Relaxed structures: In2GaP3

One point defect at a time was put into In2GaP3: P vacancy (next to 1 Ga and 3 In); Ga vacancy. The perfect cell has 24 atoms. Its lattice was held, and the atoms relaxed.

A neutral P vacancy (next to 1 Ga and 3 In) in In2GaP3 (P3m1), 24-atom cell, spin-polarized, relaxed in r2SCAN (VASP):
{"group": "P3m1", "cell": {"a": 8.135, "c": 10.0}, "sites": [["Ga", "1a", 0, 0, 0.3065], ["Ga", "3d", 0.5033, 0.0066, 0.3433], ["In", "1b", "1/3", "2/3", 0.6565], ["In", "1c", "2/3", "1/3", 0.9992], ["In", "3d", 0.1662, 0.3323, 0.0077], ["In", "3d", 0.2907, 0.1454, 0.6541], ["P", "1b", "1/3", "2/3", 0.917], ["P", "1c", "2/3", "1/3", 0.2604], ["P", "3d", 0.1678, 0.3356, 0.268], ["P", "3d", 0.3301, 0.165, 0.9129], ["P", "3d", 0.5036, 0.0072, 0.5775]]}

A neutral P vacancy (next to 1 Ga and 3 In) in In2GaP3 (P3m1), 24-atom cell, spin-polarized, relaxed in PBEsol (VASP):
{"group": "P3m1", "cell": {"a": 8.106, "c": 9.956}, "sites": [["Ga", "1a", 0, 0, 0.3098], ["Ga", "3d", 0.503, 0.006, 0.3414], ["In", "1b", "1/3", "2/3", 0.657], ["In", "1c", "2/3", "1/3", 0.999], ["In", "3d", 0.166, 0.332, 0.0089], ["In", "3d", 0.2928, 0.1464, 0.6539], ["P", "1b", "1/3", "2/3", 0.9175], ["P", "1c", "2/3", "1/3", 0.26], ["P", "3d", 0.1681, 0.3363, 0.2687], ["P", "3d", 0.3297, 0.1648, 0.9124], ["P", "3d", 0.5037, 0.0074, 0.577]]}

A neutral Ga vacancy in In2GaP3 (P3m1), 24-atom cell, relaxed in r2SCAN (VASP):
{"group": "P3m1", "cell": {"a": 8.135, "c": 10.0}, "sites": [["Ga", "3d", 0.0024, 0.5012, 0.3363], ["In", "1b", "1/3", "2/3", 0.6601], ["In", "1c", "2/3", "1/3", 0.0044], ["In", "3d", 0.1665, 0.3329, 0.0137], ["In", "3d", 0.3187, 0.1593, 0.6565], ["P", "1a", 0, 0, 0.5368], ["P", "1b", "1/3", "2/3", 0.9161], ["P", "1c", "2/3", "1/3", 0.2633], ["P", "3d", 0.1706, 0.3413, 0.2682], ["P", "3d", 0.3297, 0.1648, 0.9145], ["P", "3d", 0.5013, 0.0026, 0.5727]]}
